Relaxed structures: PtSe2

One point defect at a time was put into a sheet of PtSe2: Pt-on-Se antisite; Pt vacancy. The perfect cell has 36 atoms. Its lattice was held, and the atoms relaxed.

A neutral Pt-on-Se antisite in a sheet of PtSe2, 36-atom cell, relaxed in PBE (VASP):
36
Lattice="0 12.9813 0 -11.2421 -6.4907 0 0 0 15.5595" pbc="T T F"
Pt 0 2.164 6.404
Se -7.525 -4.332 6.471
Se -9.388 -1.105 6.471
Se -5.624 -1.083 6.469
Se -1.863 -1.053 6.471
Se -7.495 2.164 6.468
Se -3.717 2.158 6.471
Se -9.379 5.437 6.471
Se -5.618 5.407 6.469
Se -1.854 5.386 6.471
Se -3.747 8.654 6.468
Se 0 8.658 6.469
Pt -9.375 -3.249 7.808
Pt -5.632 -3.246 7.776
Pt -7.501 -0.009 7.776
Pt -3.746 0.001 7.783
Pt 0 0.008 7.808
Pt -5.61 3.244 7.776
Pt -1.867 3.241 7.808
Pt -9.373 3.255 7.776
Pt -7.496 6.492 7.783
Pt -3.741 6.482 7.776
Pt 0 6.489 7.783
Pt -1.869 9.746 7.776
Se -9.373 -5.406 9.097
Se -7.49 -2.161 9.097
Se -3.751 -2.166 9.081
Se -9.368 1.086 9.081
Se -5.625 1.08 9.081
Se -1.869 1.084 9.097
Se -7.491 4.324 9.081
Se -3.752 4.33 9.097
Se 0 4.322 9.097
Se -5.617 7.57 9.081
Se -1.874 7.577 9.081
Se 0 10.813 9.097

A neutral Pt vacancy in a sheet of PtSe2, 36-atom cell, relaxed in PBE (VASP):
35
Lattice="0 12.9813 0 -11.2421 -6.4907 0 0 0 15.5595" pbc="T T F"
Se -0.013 2.551 5.953
Se -9.405 -1.073 6.439
Se -3.867 2.116 6.382
Se -1.864 5.418 6.439
Se -7.402 8.607 6.382
Se -5.717 -1.089 6.469
Se -5.552 5.402 6.469
Se -7.602 2.261 6.553
Se -3.667 8.752 6.553
Se -0.013 8.788 6.674
Se -1.716 -0.851 6.896
Se -9.553 5.64 6.896
Pt -9.411 -3.34 7.551
Pt -1.858 3.15 7.551
Pt -5.634 -3.242 7.789
Pt -7.587 0.003 7.789
Pt -3.905 0.003 7.789
Pt -5.634 3.248 7.789
Pt -7.364 6.494 7.789
Pt -3.682 6.494 7.789
Pt -0.013 6.494 7.789
Pt -9.411 3.346 8.028
Pt -1.858 9.837 8.028
Se -1.716 0.856 8.683
Se -9.553 7.347 8.683
Se -0.013 4.199 8.905
Se -7.602 -2.255 9.025
Se -3.667 4.235 9.025
Se -9.405 1.079 9.14
Se -5.717 1.095 9.109
Se -5.552 7.585 9.109
Se -1.864 7.57 9.14
Se -3.867 -2.11 9.196
Se -7.402 4.381 9.196
Se -0.013 10.437 9.626
